Relaxed structures: MgCu2SiSe4

In MgCu2SiSe4, one Si atom in 4 was replaced by C, Pt or Pb. All runs used one cell of 32 atoms, in which the atoms and the lattice relaxed.

C substituting for Si in MgCu2SiSe4 (Pmn21), 1 in 4, relaxed in HSE06:
32
Lattice="0 -6.7471 -6.4653 0 6.7591 -6.4778 7.9177 0.006 -6.4716" pbc="T T T"
Cu 5.977 1.27 -16.301
Se 5.768 -1.016 -15.348
Cu 6.011 -1.28 -12.933
Cu 1.865 -1.108 -12.935
Mg 3.926 2.358 -12.875
Se 6.297 -5.532 -12.205
Se 1.621 1.221 -12.212
Se 6.083 1.048 -12.048
Se 3.907 -2.006 -11.948
Cu 1.941 1.264 -9.83
Si 3.959 -2.162 -9.666
Si 3.958 4.591 -9.672
Cu 5.97 1.231 -9.612
Mg 0 -2.341 -9.5
Se 3.984 -4.341 -8.996
Se 3.934 2.412 -9.002
Se 5.83 -1.109 -8.886
Se 2.15 -1.022 -8.876
Se 2.088 5.644 -8.892
Se 0 2.043 -8.633
Se 0 -4.675 -8.443
Cu 1.906 -1.286 -6.461
Cu 6.053 -1.114 -6.464
C 0 -4.573 -6.43
Si 0 2.163 -6.355
Mg 3.992 2.352 -6.404
Se 0 -2.662 -5.833
Se 1.834 1.042 -5.576
Se 0 4.317 -5.631
Se 4.01 -2.012 -5.476
Mg 0 -2.426 -3.237
Cu 1.947 1.225 -3.141

C substituting for Si in MgCu2SiSe4 (Pmn21), 1 in 4, relaxed in PBEsol:
32
Lattice="0 -6.6315 -6.3983 0 6.6442 -6.4115 7.8778 0.0063 -6.4049" pbc="T T T"
Cu 5.945 1.259 -16.142
Se 5.749 -0.96 -15.165
Cu 5.984 -1.26 -12.801
Cu 1.868 -1.087 -12.799
Mg 3.91 2.304 -12.735
Se 6.25 -5.465 -12.059
Se 1.628 1.173 -12.065
Se 3.891 -1.925 -11.857
Se 6.049 0.994 -11.891
Cu 1.933 1.253 -9.737
Si 3.937 -2.12 -9.562
Si 3.94 4.517 -9.568
Cu 5.941 1.215 -9.514
Mg 0 -2.3 -9.401
Se 3.964 -4.321 -8.922
Se 3.913 2.317 -8.928
Se 5.81 -1.062 -8.762
Se 2.129 -0.966 -8.76
Se 2.068 5.576 -8.769
Se 0 1.965 -8.574
C 0 -4.507 -6.366
Cu 1.894 -1.266 -6.396
Cu 6.009 -1.094 -6.394
Si 0 2.128 -6.285
Mg 3.968 2.298 -6.33
Se 0 -2.569 -5.8
Se 0 4.307 -5.595
Se 3.987 -1.932 -5.452
Se 1.829 0.987 -5.486
Mg 0 -2.376 -3.218
Cu 1.937 1.209 -3.109
Se 0 1.985 -1.997

C substituting for Si in MgCu2SiSe4 (Pmn21), 1 in 4, relaxed in r2SCAN:
32
Lattice="0 -6.697 -6.4438 0 6.709 -6.4562 7.8974 0.006 -6.45" pbc="T T T"
Cu 5.963 1.247 -16.248
Se 5.764 -1.004 -15.281
Cu 6.005 -1.262 -12.885
Cu 1.879 -1.083 -12.885
Mg 3.916 2.325 -12.835
Se 6.259 -5.509 -12.141
Se 1.639 1.194 -12.147
Se 6.065 1.029 -11.993
Se 3.903 -1.981 -11.924
Cu 1.934 1.241 -9.798
Si 3.948 -2.148 -9.632
Cu 5.963 1.222 -9.587
Si 3.949 4.555 -9.639
Mg 0 -2.33 -9.491
Se 3.974 -4.34 -8.974
Se 3.923 2.363 -8.981
Se 5.814 -1.085 -8.835
Se 2.133 -1.01 -8.831
Se 2.083 5.618 -8.841
Se 0 2.021 -8.626
C 0 -4.542 -6.404
Cu 1.892 -1.268 -6.435
Cu 6.019 -1.089 -6.435
Mg 3.981 2.319 -6.385
Si 0 2.153 -6.341
Se 0 -2.599 -5.813
Se 0 4.323 -5.64
Se 3.994 -1.987 -5.474
Se 1.833 1.023 -5.543
Mg 0 -2.385 -3.229
Cu 1.934 1.216 -3.137
Se 0 2.033 -2.002

Pt substituting for Si in MgCu2SiSe4 (Pmn21), 1 in 4, relaxed in HSE06:
32
Lattice="0 -6.848 -6.6866 0 6.6551 -6.4864 7.9846 -0.0964 -6.5865" pbc="T T T"
Cu 5.998 0.938 -16.508
Se 5.928 -1.419 -15.659
Cu 6.151 -1.509 -13.22
Cu 2.015 -1.271 -13.111
Mg 3.961 2.184 -13.076
Se 6.202 -5.768 -12.408
Se 6.12 0.87 -12.384
Se 1.783 0.983 -12.308
Se 4.007 -2.198 -12.134
Cu 5.943 1.042 -9.989
Mg 0 -2.733 -9.924
Cu 1.986 1.035 -9.921
Si 3.958 -2.368 -9.84
Si 4.027 4.384 -9.74
Se 3.996 -4.548 -9.202
Se 2.056 -1.323 -9.072
Se 3.988 2.203 -9.102
Se 5.699 -1.192 -8.961
Se 2.286 5.56 -8.861
Se 0 1.941 -8.825
Pt 0 -4.264 -6.739
Cu 1.833 -1.413 -6.633
Cu 5.97 -1.175 -6.524
Si 0 2.067 -6.546
Mg 4.024 2.281 -6.49
Se 0 4.251 -5.851
Se 1.865 0.966 -5.798
Se 3.978 -2.101 -5.548
Se 0 -2.303 -5.416
Cu 2.041 1.138 -3.402
Mg 0 -2.213 -2.862
Se 0 1.733 -2.331

Pt substituting for Si in MgCu2SiSe4 (Pmn21), 1 in 4, relaxed in PBEsol:
32
Lattice="0 -6.6953 -6.5543 0 6.541 -6.3932 7.9486 -0.0772 -6.4737" pbc="T T T"
Cu 5.976 0.932 -16.234
Se 5.944 -1.345 -15.381
Cu 6.183 -1.546 -13.011
Cu 1.991 -1.209 -12.905
Mg 3.919 2.146 -12.859
Se 6.189 -5.63 -12.175
Se 6.085 0.829 -12.182
Se 1.76 0.988 -12.095
Se 3.993 -2.071 -11.984
Cu 1.973 1.009 -9.76
Cu 5.946 1.118 -9.848
Mg 0 -2.751 -9.725
Si 3.931 -2.302 -9.685
Si 4.017 4.316 -9.604
Se 3.986 -4.5 -9.077
Se 3.963 2.118 -8.996
Se 2.004 -1.268 -8.908
Se 5.628 -1.061 -8.802
Se 0 1.912 -8.761
Se 2.321 5.558 -8.721
Pt 0 -4.022 -6.557
Cu 1.766 -1.468 -6.537
Si 0 2.018 -6.471
Cu 5.957 -1.132 -6.431
Mg 4.03 2.223 -6.386
Se 0 4.229 -5.793
Se 1.864 0.906 -5.708
Se 3.956 -1.994 -5.51
Se 0 -2.114 -5.178
Cu 2.002 1.195 -3.375
Mg 0 -2.065 -2.571
Se 0 1.602 -2.222

Pt substituting for Si in MgCu2SiSe4 (Pmn21), 1 in 4, relaxed in r2SCAN:
32
Lattice="0 -6.8155 -6.6515 0 6.6338 -6.4629 7.9589 -0.0908 -6.5572" pbc="T T T"
Cu 5.966 0.941 -16.439
Se 5.903 -1.372 -15.566
Cu 6.117 -1.474 -13.152
Cu 2.017 -1.245 -13.033
Mg 3.927 2.161 -13.023
Se 6.164 -5.761 -12.324
Se 6.088 0.873 -12.318
Se 1.795 0.963 -12.229
Se 3.997 -2.183 -12.1
Mg 0 -2.674 -9.864
Cu 1.993 1.031 -9.882
Cu 5.94 1.022 -9.941
Si 3.949 -2.351 -9.795
Si 4.01 4.374 -9.701
Se 3.974 -4.547 -9.17
Se 3.985 2.178 -9.075
Se 2.056 -1.282 -9.009
Se 5.694 -1.178 -8.9
Se 0 1.914 -8.808
Se 2.264 5.547 -8.806
Pt 0 -4.248 -6.716
Cu 1.842 -1.384 -6.595
Cu 5.942 -1.154 -6.476
Si 0 2.069 -6.517
Mg 4.032 2.252 -6.466
Se 1.871 0.964 -5.761
Se 0 4.27 -5.832
Se 3.962 -2.093 -5.543
Se 0 -2.244 -5.426
Cu 2.019 1.113 -3.384
Mg 0 -2.214 -2.889
Se 0 1.753 -2.365

Pb substituting for Si in MgCu2SiSe4 (Pmn21), 1 in 4, relaxed in HSE06:
32
Lattice="0 -6.9208 -6.6059 0 6.9025 -6.5868 8.0587 -0.0092 -6.5964" pbc="T T T"
Cu 5.989 1.16 -16.414
Se 5.898 -1.19 -15.623
Cu 2.071 -1.301 -13.181
Cu 6.046 -1.187 -13.182
Mg 4.057 2.385 -13.111
Se 6.204 1.144 -12.388
Se 5.96 -5.964 -12.24
Se 2.098 0.948 -12.23
Se 4.076 -2.171 -12.119
Cu 5.979 1.201 -9.956
Mg 0 -2.388 -9.938
Si 4.026 -2.268 -9.823
Cu 2.07 1.17 -9.818
Si 4.032 4.644 -9.813
Se 4.015 -4.447 -9.122
Se 4.044 2.464 -9.112
Se 2.16 -1.18 -9.026
Se 5.838 -1.113 -9.022
Se 2.22 5.799 -9.013
Se 0 2.114 -8.882
Cu 5.988 -1.292 -6.584
Cu 2.013 -1.178 -6.585
Si 0 2.245 -6.583
Pb 0 -4.648 -6.54
Mg 4.002 2.394 -6.515
Se 0 4.448 -5.939
Se 1.855 1.153 -5.792
Se 0 -2.162 -5.705
Se 3.982 -2.162 -5.523
Cu 2.079 1.21 -3.359
Mg 0 -2.336 -3.124
Se 0 2.104 -2.559

Pb substituting for Si in MgCu2SiSe4 (Pmn21), 1 in 4, relaxed in PBEsol:
32
Lattice="0 -6.8218 -6.5424 0 6.8027 -6.5225 7.9987 -0.0096 -6.5324" pbc="T T T"
Cu 5.951 1.124 -16.253
Se 5.867 -1.149 -15.431
Cu 2.059 -1.287 -13.054
Cu 6.007 -1.166 -13.047
Mg 3.999 2.342 -12.993
Se 6.132 1.105 -12.249
Se 5.907 -5.931 -12.081
Se 2.091 0.881 -12.071
Se 4.053 -2.101 -12.037
Mg 0 -2.345 -9.857
Cu 5.936 1.187 -9.873
Si 3.999 -2.234 -9.725
Cu 2.047 1.133 -9.721
Si 3.999 4.578 -9.715
Se 3.99 -4.445 -9.063
Se 4.009 2.368 -9.053
Se 2.132 -1.139 -8.898
Se 5.8 -1.051 -8.904
Se 2.199 5.761 -8.894
Se 0 2.033 -8.833
Pb 0 -4.561 -6.475
Cu 5.939 -1.278 -6.521
Cu 1.992 -1.156 -6.515
Si 0 2.206 -6.519
Mg 4 2.352 -6.461
Se 0 4.438 -5.919
Se 1.867 1.114 -5.717
Se 0 -2.04 -5.637
Se 3.946 -2.092 -5.505
Cu 2.063 1.196 -3.34
Mg 0 -2.292 -3.069
Se 0 2.032 -2.591

Pb substituting for Si in MgCu2SiSe4 (Pmn21), 1 in 4, relaxed in r2SCAN:
32
Lattice="0 -6.8809 -6.5869 0 6.8622 -6.5675 8.0279 -0.0093 -6.5772" pbc="T T T"
Cu 5.97 1.129 -16.369
Se 5.885 -1.177 -15.551
Cu 2.077 -1.284 -13.135
Cu 6.031 -1.166 -13.134
Mg 4.021 2.358 -13.082
Se 6.162 1.135 -12.347
Se 5.924 -5.962 -12.173
Se 2.104 0.91 -12.163
Se 4.07 -2.154 -12.101
Mg 0 -2.369 -9.923
Cu 5.963 1.192 -9.944
Si 4.013 -2.258 -9.792
Cu 2.058 1.139 -9.791
Si 4.015 4.614 -9.783
Se 4 -4.456 -9.107
Se 4.028 2.416 -9.097
Se 2.143 -1.167 -8.974
Se 5.817 -1.085 -8.974
Se 2.211 5.786 -8.965
Se 0 2.086 -8.878
Cu 5.951 -1.275 -6.558
Cu 1.997 -1.157 -6.557
Si 0 2.236 -6.569
Pb 0 -4.606 -6.526
Mg 4.007 2.367 -6.505
Se 0 4.455 -5.941
Se 1.866 1.144 -5.77
Se 0 -2.082 -5.674
Se 3.957 -2.144 -5.523
Cu 2.065 1.202 -3.367
Mg 0 -2.305 -3.108
Se 0 2.07 -2.601
